Relaxed structures: W2RuNi

A uniaxial stress strained W2RuNi along [001]. Positive strain is tensile. Indices refer to the conventional cell of the ordered crystal (Pmm2). The atoms and the rest of the lattice relaxed, so that the only stress is the imposed one.

W2RuNi (Pmm2), relaxed in PBEsol (our DFT code):
{"group": "Pmm2", "cell": {"a": 2.742, "b": 4.321, "c": 4.66}, "sites": [["Ni", "1c", 0.5, 0, 0.6788], ["Ru", "1d", 0.5, 0.5, 0.3319], ["W", "1a", 0, 0, 0.1734], ["W", "1b", 0, 0.5, 0.8159]]}

W2RuNi (Pmm2), relaxed in AM05 (VASP):
{"group": "Pmm2", "cell": {"a": 2.739, "b": 4.316, "c": 4.651}, "sites": [["Ni", "1c", 0.5, 0, 0.6788], ["Ru", "1d", 0.5, 0.5, 0.3316], ["W", "1a", 0, 0, 0.1738], ["W", "1b", 0, 0.5, 0.8158]]}

W2RuNi (Pmm2), relaxed in r2SCAN-L (VASP):
{"group": "Pmm2", "cell": {"a": 2.771, "b": 4.358, "c": 4.706}, "sites": [["Ni", "1c", 0.5, 0, 0.6788], ["Ru", "1d", 0.5, 0.5, 0.3325], ["W", "1a", 0, 0, 0.1727], ["W", "1b", 0, 0.5, 0.816]]}

W2RuNi (Pmm2), relaxed in HSE06 (our DFT code):
{"group": "Pmm2", "cell": {"a": 2.776, "b": 4.302, "c": 4.633}, "sites": [["Ni", "1c", 0.5, 0, 0.6795], ["Ru", "1d", 0.5, 0.5, 0.3302], ["W", "1a", 0, 0, 0.1782], ["W", "1b", 0, 0.5, 0.8121]]}

W2RuNi (Pmm2), -1% uniaxial strain along [001], relaxed in r2SCAN (our DFT code):
{"group": "Pmm2", "cell": {"a": 2.763, "b": 4.346, "c": 4.633}, "sites": [["Ni", "1c", 0.5, 0, 0.6793], ["Ru", "1d", 0.5, 0.5, 0.3309], ["W", "1a", 0, 0, 0.1749], ["W", "1b", 0, 0.5, 0.8149]]}

W2RuNi (Pmm2), -1% uniaxial strain along [001], relaxed in PBEsol (our DFT code):
{"group": "Pmm2", "cell": {"a": 2.752, "b": 4.331, "c": 4.614}, "sites": [["Ni", "1c", 0.5, 0, 0.6792], ["Ru", "1d", 0.5, 0.5, 0.3306], ["W", "1a", 0, 0, 0.1751], ["W", "1b", 0, 0.5, 0.8151]]}

W2RuNi (Pmm2), -1% uniaxial strain along [001], relaxed in AM05 (VASP):
{"group": "Pmm2", "cell": {"a": 2.75, "b": 4.326, "c": 4.605}, "sites": [["Ni", "1c", 0.5, 0, 0.6792], ["Ru", "1d", 0.5, 0.5, 0.3303], ["W", "1a", 0, 0, 0.1756], ["W", "1b", 0, 0.5, 0.815]]}

W2RuNi (Pmm2), -1% uniaxial strain along [001], relaxed in r2SCAN-L (VASP):
{"group": "Pmm2", "cell": {"a": 2.782, "b": 4.367, "c": 4.659}, "sites": [["Ni", "1c", 0.5, 0, 0.679], ["Ru", "1d", 0.5, 0.5, 0.3311], ["W", "1a", 0, 0, 0.1746], ["W", "1b", 0, 0.5, 0.8152]]}

W2RuNi (Pmm2), -1% uniaxial strain along [001], relaxed in HSE06 (our DFT code):
{"group": "Pmm2", "cell": {"a": 2.788, "b": 4.309, "c": 4.587}, "sites": [["Ni", "1c", 0.5, 0, 0.6796], ["Ru", "1d", 0.5, 0.5, 0.3294], ["W", "1a", 0, 0, 0.1797], ["W", "1b", 0, 0.5, 0.8112]]}

W2RuNi (Pmm2), +1% uniaxial strain along [001], relaxed in r2SCAN (our DFT code):
{"group": "Pmm2", "cell": {"a": 2.743, "b": 4.325, "c": 4.727}, "sites": [["Ni", "1c", 0.5, 0, 0.6788], ["Ru", "1d", 0.5, 0.5, 0.3338], ["W", "1a", 0, 0, 0.171], ["W", "1b", 0, 0.5, 0.8164]]}

W2RuNi (Pmm2), +1% uniaxial strain along [001], relaxed in PBEsol (our DFT code):
{"group": "Pmm2", "cell": {"a": 2.732, "b": 4.311, "c": 4.707}, "sites": [["Ni", "1c", 0.5, 0, 0.6785], ["Ru", "1d", 0.5, 0.5, 0.3334], ["W", "1a", 0, 0, 0.1716], ["W", "1b", 0, 0.5, 0.8165]]}

W2RuNi (Pmm2), +1% uniaxial strain along [001], relaxed in AM05 (VASP):
{"group": "Pmm2", "cell": {"a": 2.73, "b": 4.306, "c": 4.698}, "sites": [["Ni", "1c", 0.5, 0, 0.6784], ["Ru", "1d", 0.5, 0.5, 0.3331], ["W", "1a", 0, 0, 0.172], ["W", "1b", 0, 0.5, 0.8165]]}

W2RuNi (Pmm2), +1% uniaxial strain along [001], relaxed in r2SCAN-L (VASP):
{"group": "Pmm2", "cell": {"a": 2.761, "b": 4.347, "c": 4.753}, "sites": [["Ni", "1c", 0.5, 0, 0.6786], ["Ru", "1d", 0.5, 0.5, 0.334], ["W", "1a", 0, 0, 0.1708], ["W", "1b", 0, 0.5, 0.8167]]}

W2RuNi (Pmm2), +1% uniaxial strain along [001], relaxed in HSE06 (our DFT code):
{"group": "Pmm2", "cell": {"a": 2.766, "b": 4.292, "c": 4.68}, "sites": [["Ni", "1c", 0.5, 0, 0.6796], ["Ru", "1d", 0.5, 0.5, 0.3309], ["W", "1a", 0, 0, 0.1768], ["W", "1b", 0, 0.5, 0.8127]]}

W2RuNi (Pmm2), +2% uniaxial strain along [001], relaxed in r2SCAN (our DFT code):
{"group": "Pmm2", "cell": {"a": 2.734, "b": 4.314, "c": 4.773}, "sites": [["Ni", "1c", 0.5, 0, 0.6788], ["Ru", "1d", 0.5, 0.5, 0.335], ["W", "1a", 0, 0, 0.1693], ["W", "1b", 0, 0.5, 0.8169]]}

W2RuNi (Pmm2), +2% uniaxial strain along [001], relaxed in PBEsol (our DFT code):
{"group": "Pmm2", "cell": {"a": 2.724, "b": 4.299, "c": 4.754}, "sites": [["Ni", "1c", 0.5, 0, 0.6784], ["Ru", "1d", 0.5, 0.5, 0.3346], ["W", "1a", 0, 0, 0.1699], ["W", "1b", 0, 0.5, 0.8171]]}

W2RuNi (Pmm2), +2% uniaxial strain along [001], relaxed in AM05 (VASP):
{"group": "Pmm2", "cell": {"a": 2.721, "b": 4.295, "c": 4.744}, "sites": [["Ni", "1c", 0.5, 0, 0.6782], ["Ru", "1d", 0.5, 0.5, 0.3345], ["W", "1a", 0, 0, 0.1703], ["W", "1b", 0, 0.5, 0.8171]]}

W2RuNi (Pmm2), +2% uniaxial strain along [001], relaxed in r2SCAN-L (VASP):
{"group": "Pmm2", "cell": {"a": 2.752, "b": 4.336, "c": 4.8}, "sites": [["Ni", "1c", 0.5, 0, 0.6785], ["Ru", "1d", 0.5, 0.5, 0.3352], ["W", "1a", 0, 0, 0.1691], ["W", "1b", 0, 0.5, 0.8172]]}

W2RuNi (Pmm2), +2% uniaxial strain along [001], relaxed in HSE06 (our DFT code):
{"group": "Pmm2", "cell": {"a": 2.759, "b": 4.281, "c": 4.726}, "sites": [["Ni", "1c", 0.5, 0, 0.6797], ["Ru", "1d", 0.5, 0.5, 0.3316], ["W", "1a", 0, 0, 0.1755], ["W", "1b", 0, 0.5, 0.8132]]}

W2RuNi (Pmm2), +2% uniaxial strain along [001], other dimensions held, relaxed in r2SCAN (our DFT code):
{"group": "Pmm2", "cell": {"a": 2.753, "b": 4.335, "c": 4.773}, "sites": [["Ni", "1c", 0.5, 0, 0.6793], ["Ru", "1d", 0.5, 0.5, 0.3344], ["W", "1a", 0, 0, 0.1698], ["W", "1b", 0, 0.5, 0.8165]]}

W2RuNi (Pmm2), +2% uniaxial strain along [001], other dimensions held, relaxed in PBEsol (our DFT code):
{"group": "Pmm2", "cell": {"a": 2.742, "b": 4.321, "c": 4.754}, "sites": [["Ni", "1c", 0.5, 0, 0.679], ["Ru", "1d", 0.5, 0.5, 0.3339], ["W", "1a", 0, 0, 0.1705], ["W", "1b", 0, 0.5, 0.8166]]}

W2RuNi (Pmm2), +2% uniaxial strain along [001], other dimensions held, relaxed in AM05 (VASP):
{"group": "Pmm2", "cell": {"a": 2.739, "b": 4.316, "c": 4.744}, "sites": [["Ni", "1c", 0.5, 0, 0.6788], ["Ru", "1d", 0.5, 0.5, 0.3337], ["W", "1a", 0, 0, 0.1709], ["W", "1b", 0, 0.5, 0.8166]]}

W2RuNi (Pmm2), +2% uniaxial strain along [001], other dimensions held, relaxed in r2SCAN-L (VASP):
{"group": "Pmm2", "cell": {"a": 2.771, "b": 4.358, "c": 4.8}, "sites": [["Ni", "1c", 0.5, 0, 0.679], ["Ru", "1d", 0.5, 0.5, 0.3346], ["W", "1a", 0, 0, 0.1696], ["W", "1b", 0, 0.5, 0.8169]]}

W2RuNi (Pmm2), +2% uniaxial strain along [001], other dimensions held, relaxed in HSE06 (our DFT code):
{"group": "Pmm2", "cell": {"a": 2.776, "b": 4.302, "c": 4.726}, "sites": [["Ni", "1c", 0.5, 0, 0.68], ["Ru", "1d", 0.5, 0.5, 0.3313], ["W", "1a", 0, 0, 0.176], ["W", "1b", 0, 0.5, 0.8127]]}
